Relaxed structures: V3Ti3Al2C4

Shear strain was applied to V3Ti3Al2C4 between [0001] and [1-100]. The strain is the decrease of the right angle between them, in hundredths of a radian. Only the atoms relaxed in the strained cells.

V3Ti3Al2C4 (P3m1), relaxed in PBE (VASP):
{"group": "P3m1", "cell": {"a": 3.008, "c": 18.153}, "sites": [["Al", "1a", 0, 0, 0.2473], ["Al", "1a", 0, 0, 0.7528], ["C", "1b", "1/3", "2/3", 0.0735], ["C", "1b", "1/3", "2/3", 0.422], ["C", "1c", "2/3", "1/3", 0.5656], ["C", "1c", "2/3", "1/3", 0.94], ["Ti", "1a", 0, 0, 0.4935], ["Ti", "1b", "1/3", "2/3", 0.6263], ["Ti", "1b", "1/3", "2/3", 0.8783], ["V", "1a", 0, 0, 0.0065], ["V", "1c", "2/3", "1/3", 0.1289], ["V", "1c", "2/3", "1/3", 0.3653]]}

V3Ti3Al2C4 (P3m1), +0.75% shear strain between [0001] and [1-100], relaxed in PBE (VASP):
{"group": "Cm", "cell": {"a": 5.211, "b": 3.008, "c": 18.153, "beta": 90.43}, "sites": [["Al", "2a", 0.0001, 0, 0.7528], ["Al", "2a", 0.4999, 0.5, 0.2473], ["C", "2a", 0.1662, 0.5, 0.422], ["C", "2a", 0.1671, 0.5, 0.0735], ["C", "2a", 0.3324, 0, 0.94], ["C", "2a", 0.3342, 0, 0.5656], ["Ti", "2a", 0.0002, 0, 0.4935], ["Ti", "2a", 0.165, 0.5, 0.8783], ["Ti", "2a", 0.1683, 0.5, 0.6263], ["V", "2a", 0.3323, 0, 0.3653], ["V", "2a", 0.3345, 0, 0.1289], ["V", "2a", 0.4997, 0.5, 0.0065]]}

V3Ti3Al2C4 (P3m1), +1.5% shear strain between [0001] and [1-100], relaxed in PBE (VASP):
{"group": "Cm", "cell": {"a": 5.211, "b": 3.008, "c": 18.153, "beta": 90.86}, "sites": [["Al", "2a", 0.0004, 0, 0.7528], ["Al", "2a", 0.4997, 0.5, 0.2473], ["C", "2a", 0.1658, 0.5, 0.422], ["C", "2a", 0.1675, 0.5, 0.0735], ["C", "2a", 0.3315, 0, 0.94], ["C", "2a", 0.3351, 0, 0.5656], ["Ti", "2a", 0.0003, 0, 0.4935], ["Ti", "2a", 0.1632, 0.5, 0.8783], ["Ti", "2a", 0.1701, 0.5, 0.6262], ["V", "2a", 0.3313, 0, 0.3653], ["V", "2a", 0.3357, 0, 0.1289], ["V", "2a", 0.4995, 0.5, 0.0065]]}

V3Ti3Al2C4 (P3m1), +2.25% shear strain between [0001] and [1-100], relaxed in PBE (VASP):
{"group": "Cm", "cell": {"a": 5.211, "b": 3.008, "c": 18.154, "beta": 91.29}, "sites": [["Al", "2a", 0.0009, 0, 0.7528], ["Al", "2a", 0.4994, 0.5, 0.2473], ["C", "2a", 0.1653, 0.5, 0.422], ["C", "2a", 0.1679, 0.5, 0.0735], ["C", "2a", 0.3306, 0, 0.94], ["C", "2a", 0.3359, 0, 0.5656], ["Ti", "2a", 0.0005, 0, 0.4935], ["Ti", "2a", 0.1615, 0.5, 0.8783], ["Ti", "2a", 0.1718, 0.5, 0.6262], ["V", "2a", 0.3302, 0, 0.3653], ["V", "2a", 0.3369, 0, 0.1289], ["V", "2a", 0.4992, 0.5, 0.0065]]}
